Computed properties of Pb2Cd3SnTe6 (P3m1)

Pb2Cd3SnTe6 was derived from Pb2Cd3SnSe6 (P3m1; itself made from PbSe by substitution) by replacing Se by Te.

How was it computed?
We optimised the atoms and lattice with plane-wave r2SCAN in VASP, keeping the symmetry. For comparison we relaxed it with PBEsol (VASP) and the machine-learned potential PET-OMAD-S.

Computing times, on virtual CPUs of a shared Intel Xeon server
Method | k-points | One run
r2SCAN (VASP) | 7×7×1 | 5.7 min on 1 CPU
PBEsol (VASP) | 7×7×1 | 3.4 min on 1 CPU
MS-PBEl (VASP) | 7×7×1 | 5.2 min on 1 CPU
M11 (VASP) | 4×4×1 | 6.5 min on 16 CPUs
HSE06 (VASP) | 4×4×1 | 3.2 min on 16 CPUs
PET-OMAD-S | n/a | under 1 s on 1 CPU
One run is the wall time to compute the 12-atom cell from scratch, at fixed geometry with those k-points, plus any analysis of its bands, orbitals and charges, which differs between methods.

A machine-learned potential finds that this structure, once disturbed, distorts and gains at least 32 meV per atom. Optical values are for the mean permittivity over polarisations, from direct transitions, broadened by 0.1 eV or more, and lack excitons, local fields and phonons. They have a k-mesh of their own (10×10×2), which can leave them a few per cent off. Free electrons have Gaussian fillings of 0.2 eV here, and an assumed damping of 0.1 eV. In tests on known metals, the reflectance of orange or red light was typically 5 points off, but up to 30 in coloured ones such as copper and gold.

Where are the atoms?
The crystal is trigonal, P3m1 (No. 156), with a = 4.440 Å, c = 21.745 Å. Its sites are Te 1c (2/3, 1/3, 0.0802), 1a (0, 0, 0.2610), 1b (1/3, 2/3, 0.4301), 1c (2/3, 1/3, 0.5855), 1a (0, 0, 0.7441), 1b (1/3, 2/3, 0.8993); Cd 1a (0, 0, 0.5086), 1b (1/3, 2/3, 0.6648), 1c (2/3, 1/3, 0.8216); Sn 1c (2/3, 1/3, 0.3458); Pb 1a (0, 0, 0.9892), 1b (1/3, 2/3, 0.1698).

What does the calculation predict?
Method | Formation energy (eV/atom) | Volume per atom (Å³) | Reflectance at 589 nm (%) | Refractive index at 589 nm
r2SCAN | −0.411 | 30.94 | 55.8 | 5.18
PBEsol | −0.302 | 29.68 | 62.9 | 4.81
PET-OMAD-S | −0.303 | 29.64 | n/a | n/a

It has no band gap in r2SCAN. M11 typically makes a semiconductor's gap 4.2 eV too wide. The hybrid M11 in the program VASP disagrees on the band gap, giving 3.20 eV. LAK in the program VASP has no result, as its relaxation didn't settle in 14 steps.

What is known of its stability?
At 0 K, PET-OMAD-S finds no imaginary vibration in a supercell of 48 atoms.